Relaxed structures: La6PtZn5

One point defect at a time was put into La6PtZn5: Pt-on-Zn antisite (next to 8 La); Zn vacancy (next to 8 La, 2 Pt and 4 Zn); Zn interstitial. The perfect cell has 36 atoms. Its lattice was held, and the atoms relaxed.

La6PtZn5 (C2/m), relaxed in r2SCAN:
{"group": "C2/m", "cell": {"a": 5.283, "b": 15.874, "c": 7.46, "beta": 90.0}, "sites": [["La", "4i", 0.0003, 0, 0.7598], ["La", "8j", 0.0002, 0.3392, 0.7528], ["Pt", "2b", 0, 0.5, 0], ["Zn", "2d", 0, 0.5, 0.5], ["Zn", "4g", 0, 0.179, 0], ["Zn", "4h", 0, 0.1739, 0.5]]}

La6PtZn5 (C2/m), relaxed in PBEsol:
{"group": "C2/m", "cell": {"a": 5.201, "b": 15.606, "c": 7.35, "beta": 90.0}, "sites": [["La", "4i", 0.0005, 0, 0.7598], ["La", "8j", 0.0002, 0.3389, 0.7523], ["Pt", "2b", 0, 0.5, 0], ["Zn", "2d", 0, 0.5, 0.5], ["Zn", "4g", 0, 0.1779, 0], ["Zn", "4h", 0, 0.1726, 0.5]]}

La6PtZn5 (C2/m), relaxed in r2SCAN+D3(BJ):
{"group": "C2/m", "cell": {"a": 5.244, "b": 15.756, "c": 7.404, "beta": 90.0}, "sites": [["La", "4i", 0.0006, 0, 0.7594], ["La", "8j", 0.0003, 0.3391, 0.7522], ["Pt", "2b", 0, 0.5, 0], ["Zn", "2d", 0, 0.5, 0.5], ["Zn", "4g", 0, 0.1788, 0], ["Zn", "4h", 0, 0.174, 0.5]]}

A neutral Pt-on-Zn antisite (next to 8 La) in La6PtZn5 (C2/m), 36-atom cell, relaxed in r2SCAN:
{"group": "C2/m", "cell": {"a": 15.828, "b": 15.874, "c": 9.141, "beta": 125.2}, "sites": [["La", "4i", 0.0787, 0, 0.4143], ["La", "4i", 0.0851, 0.5, 0.9127], ["La", "4i", 0.2497, 0.5, 0.7559], ["La", "8j", 0.0802, 0.3407, 0.4155], ["La", "8j", 0.0819, 0.1537, 0.9171], ["La", "8j", 0.2498, 0.1631, 0.7537], ["Pt", "2a", 0, 0, 0], ["Pt", "2d", 0, 0.5, 0.5], ["Pt", "4i", 0.1755, 0, 0.8249], ["Zn", "4g", 0, 0.3229, 0], ["Zn", "4h", 0, 0.179, 0.5], ["Zn", "4i", 0.1711, 0.5, 0.3349], ["Zn", "8j", 0.1659, 0.3192, 0.8362], ["Zn", "8j", 0.1703, 0.1769, 0.3427]]}

A neutral Pt-on-Zn antisite (next to 8 La) in La6PtZn5 (C2/m), 36-atom cell, relaxed in PBEsol:
{"group": "C2/m", "cell": {"a": 15.593, "b": 15.606, "c": 9.004, "beta": 125.23}, "sites": [["La", "4i", 0.0755, 0, 0.4111], ["La", "4i", 0.0833, 0.5, 0.9108], ["La", "4i", 0.2487, 0, 0.2413], ["La", "8j", 0.0814, 0.3414, 0.4162], ["La", "8j", 0.0829, 0.154, 0.9172], ["La", "8j", 0.2499, 0.336, 0.2468], ["Pt", "2a", 0, 0, 0], ["Pt", "2d", 0, 0.5, 0.5], ["Pt", "4i", 0.1777, 0, 0.8264], ["Zn", "4g", 0, 0.323, 0], ["Zn", "4h", 0, 0.1793, 0.5], ["Zn", "4i", 0.1739, 0.5, 0.336], ["Zn", "8j", 0.1649, 0.3209, 0.8352], ["Zn", "8j", 0.1689, 0.1753, 0.3413]]}

A neutral Pt-on-Zn antisite (next to 8 La) in La6PtZn5 (C2/m), 36-atom cell, relaxed in r2SCAN+D3(BJ):
{"group": "C2/m", "cell": {"a": 15.709, "b": 15.756, "c": 9.073, "beta": 125.19}, "sites": [["La", "4i", 0.078, 0, 0.4134], ["La", "4i", 0.0842, 0.5, 0.9123], ["La", "4i", 0.2497, 0.5, 0.7561], ["La", "8j", 0.0806, 0.3408, 0.4154], ["La", "8j", 0.0821, 0.1541, 0.9172], ["La", "8j", 0.2499, 0.3365, 0.2465], ["Pt", "2a", 0, 0, 0], ["Pt", "2d", 0, 0.5, 0.5], ["Pt", "4i", 0.176, 0, 0.8252], ["Zn", "4g", 0, 0.3225, 0], ["Zn", "4h", 0, 0.1793, 0.5], ["Zn", "4i", 0.1718, 0.5, 0.3351], ["Zn", "8j", 0.1656, 0.3195, 0.836], ["Zn", "8j", 0.1698, 0.1767, 0.3422]]}

A neutral Zn vacancy (next to 8 La, 2 Pt and 4 Zn) in La6PtZn5 (C2/m), 36-atom cell, relaxed in r2SCAN:
35
Lattice="-5.2827 0 7.4603 2.6413 -7.9372 7.4603 2.6413 7.9372 7.4603" pbc="T T T"
La -0.015 0.005 1.794
Zn -2.646 -0.01 3.764
La 0.015 0.005 5.666
Zn 2.554 5.141 7.426
Zn 2.599 -5.078 7.453
Zn 0.087 -2.796 7.495
Pt -2.641 -0.018 7.46
Zn 0.042 2.859 7.467
La -2.666 -2.569 9.23
La 2.706 2.573 9.247
La -0.031 -5.376 9.312
La 0.016 0.012 9.267
La -2.648 2.543 9.283
La -0.016 5.379 9.342
La 2.688 -2.563 9.353
Zn -0.039 -2.749 11.147
Zn 0.038 2.736 11.149
Zn -2.679 -5.202 11.232
Zn 2.641 -5.234 11.19
Zn -2.637 -0.01 11.157
Zn 2.641 0.073 11.19
Zn -2.602 5.189 11.234
Zn 2.641 5.166 11.19
La -2.625 -2.558 13.039
La 2.594 -2.563 13.028
La 0.007 -5.394 13.098
La -0.011 -0.021 13.131
La -2.61 2.561 13.069
La 2.576 2.573 13.134
La 0.025 5.368 13.151
Zn 0 -2.821 14.921
Pt -2.625 -0.02 14.931
Pt 2.625 -0.02 14.91
La 0.011 -0.021 16.71
La -0.016 0.012 20.574

A neutral Zn vacancy (next to 8 La, 2 Pt and 4 Zn) in La6PtZn5 (C2/m), 36-atom cell, relaxed in PBEsol:
35
Lattice="-5.2008 0 7.3501 2.6004 -7.8031 7.3501 2.6004 7.8031 7.3501" pbc="T T T"
La -0.01 -0.003 1.764
Zn -2.604 -0.022 3.719
La 0.01 -0.003 5.586
Zn 2.499 5.072 7.296
Zn 2.556 -5.002 7.35
Zn 0.101 -2.731 7.404
Pt -2.6 -0.006 7.35
Pt 2.598 -0.041 7.369
Zn 0.045 2.801 7.35
La -2.636 -2.546 9.077
La 0.009 0.017 9.13
La -2.604 2.516 9.148
La 2.676 2.532 9.095
La -0.041 -5.294 9.182
La 2.653 -2.527 9.239
La -0.012 5.29 9.205
Zn 2.6 -5.178 11.025
Zn -0.057 -2.678 10.968
Zn -2.597 -0.022 10.981
Zn 2.6 0.089 11.025
Zn 0.056 2.683 10.966
Zn 2.6 5.075 11.025
Zn -2.657 -5.121 11.084
Zn -2.543 5.125 11.083
La -2.589 -2.513 12.846
La 2.548 -2.527 12.812
La 0.004 -5.287 12.902
La -0.015 -0.005 12.944
La -2.559 2.509 12.868
La 2.525 2.532 12.955
La 0.035 5.257 12.973
Zn 0 -2.744 14.7
Pt 2.603 -0.041 14.681
La 0.015 -0.005 16.456
La -0.009 0.017 20.27

A neutral Zn vacancy (next to 8 La, 2 Pt and 4 Zn) in La6PtZn5 (C2/m), 36-atom cell, relaxed in r2SCAN+D3(BJ):
35
Lattice="-5.2438 0 7.4038 2.6219 -7.8781 7.4038 2.6219 7.8781 7.4038" pbc="T T T"
La -0.016 -0.002 1.782
Zn -2.625 -0.021 3.75
La 0.016 -0.002 5.621
Zn 2.511 5.106 7.348
Zn 2.568 -5.033 7.401
Pt -2.622 -0.01 7.404
Pt 2.63 -0.032 7.424
Zn 0.054 2.845 7.407
Zn 0.111 -2.772 7.46
La -2.66 -2.569 9.137
La 0.016 0.018 9.203
La -2.627 2.53 9.21
La 2.709 2.56 9.161
La -0.045 -5.342 9.253
La 2.683 -2.548 9.308
La -0.016 5.34 9.277
Zn -0.056 -2.722 11.044
Zn 2.622 -5.211 11.106
Zn -2.619 -0.021 11.058
Zn 2.622 0.093 11.106
Zn 0.054 2.722 11.051
Zn 2.622 5.115 11.106
Zn -2.676 -5.156 11.161
Zn -2.566 5.156 11.167
La -2.605 -2.538 12.934
La 2.56 -2.548 12.904
La 0.005 -5.348 13.001
La -0.015 -0.01 13.032
La -2.577 2.536 12.959
La 2.535 2.56 13.051
La 0.038 5.309 13.075
Zn 0 -2.788 14.808
Pt 2.614 -0.032 14.788
La 0.015 -0.01 16.583
La -0.016 0.018 20.412

A neutral Zn interstitial in La6PtZn5 (C2/m), 36-atom cell, relaxed in r2SCAN:
37
Lattice="-5.2827 0 7.4603 2.6413 -7.9372 7.4603 2.6413 7.9372 7.4603" pbc="T T T"
La -0.027 0.079 1.601
Zn -0.02 2.438 3.77
Zn -2.154 0.115 3.935
Zn -0.058 -1.558 4.103
La 0.113 0.386 6.253
Pt -2.739 0.074 7.429
Zn 2.551 -5.046 7.483
Zn -0.027 -2.757 7.517
Zn 2.585 4.754 7.745
Zn 0.194 2.974 7.869
La 2.728 1.789 8.983
La -2.636 2.645 9.264
La -0.029 5.605 9.34
La -0.031 -5.305 9.367
La -2.738 -2.585 9.374
La 2.593 -2.582 9.421
La -0.431 -0.126 9.483
Zn 2.51 4.282 10.465
Zn 0.266 2.84 10.824
Zn -0.038 -2.735 11.267
Zn -3.109 0.061 11.328
Zn 2.741 -0.128 11.402
La -2.382 2.758 12.785
La 0.026 0.051 12.948
La -2.765 -2.609 12.999
La -0.164 -5.294 13.074
La 2.596 2.616 13.058
La 0.022 5.445 13.117
La 2.658 -2.781 13.162
Pt 2.663 -0.035 14.547
Pt -2.211 -0.486 14.774
Zn -0.197 -2.601 14.919
Zn 0.006 2.856 14.971
La 0.388 0.009 16.699
Zn -0.248 2.674 18.479
Zn -0.027 -2.594 18.564
La 0.031 -0.035 20.536

A neutral Zn interstitial in La6PtZn5 (C2/m), 36-atom cell, relaxed in PBEsol:
37
Lattice="-5.2008 0 7.3501 2.6004 -7.8031 7.3501 2.6004 7.8031 7.3501" pbc="T T T"
La 0.01 0.019 1.68
Zn -0.051 2.455 3.733
Zn -2.129 0.101 3.939
Zn -0.053 -1.612 4.194
La 0.113 0.408 6.191
Zn -0.041 -2.671 7.314
Pt -2.706 0.054 7.312
Zn 2.495 -5.053 7.384
Zn 2.552 4.734 7.607
Zn 0.112 2.975 7.739
La 2.647 1.781 8.763
La -0.039 -5.237 9.216
La 2.527 -2.558 9.23
La -2.645 -2.529 9.228
La -2.616 2.577 9.165
La -0.026 5.55 9.229
La -0.417 -0.131 9.363
Zn 2.5 4.216 10.257
Zn 0.255 2.788 10.641
Zn 0.024 -2.683 11.119
Zn 2.729 -0.106 11.14
Zn -3.002 0.004 11.261
La -2.354 2.719 12.581
La 0.05 0.084 12.737
La -2.655 -2.665 12.788
La 2.542 2.59 12.829
La -0.164 -5.203 12.891
La -0.066 5.31 12.907
La 2.643 -2.667 12.964
Pt 2.651 0.042 14.432
Pt -2.185 -0.476 14.482
Zn -0.143 -2.558 14.702
Zn 0.011 2.789 14.751
La 0.361 0.005 16.472
Zn -0.288 2.597 18.149
Zn -0.074 -2.535 18.268
La 0.033 -0.011 20.246

A neutral Zn interstitial in La6PtZn5 (C2/m), 36-atom cell, relaxed in r2SCAN+D3(BJ):
37
Lattice="-5.2438 0 7.4038 2.6219 -7.8781 7.4038 2.6219 7.8781 7.4038" pbc="T T T"
La -0.029 0.056 1.595
Zn -0.029 2.402 3.748
Zn -2.135 0.114 3.926
Zn -0.063 -1.554 4.106
La 0.116 0.387 6.225
Zn 2.528 -5.031 7.426
Zn -0.032 -2.732 7.437
Pt -2.724 0.062 7.365
Zn 2.578 4.728 7.681
Zn 0.181 2.961 7.822
La 2.712 1.781 8.902
La -2.622 2.619 9.217
La -0.036 -5.272 9.3
La 2.564 -2.583 9.347
La -2.695 -2.541 9.304
La -0.032 5.582 9.266
La -0.413 -0.129 9.422
Zn 2.503 4.261 10.37
Zn 0.269 2.825 10.726
Zn -0.022 -2.71 11.198
Zn 2.716 -0.133 11.298
Zn -3.083 0.056 11.265
La -2.361 2.745 12.675
La 0.019 0.073 12.84
La -2.735 -2.619 12.888
La 2.571 2.599 12.949
La -0.158 -5.25 12.985
La -0.006 5.377 12.999
La 2.649 -2.763 13.06
Pt 2.649 -0.02 14.45
Pt -2.208 -0.489 14.653
Zn -0.188 -2.579 14.808
Zn 0.006 2.843 14.87
La 0.383 0.015 16.582
Zn -0.253 2.661 18.322
Zn -0.039 -2.566 18.411
La 0.039 -0.023 20.365
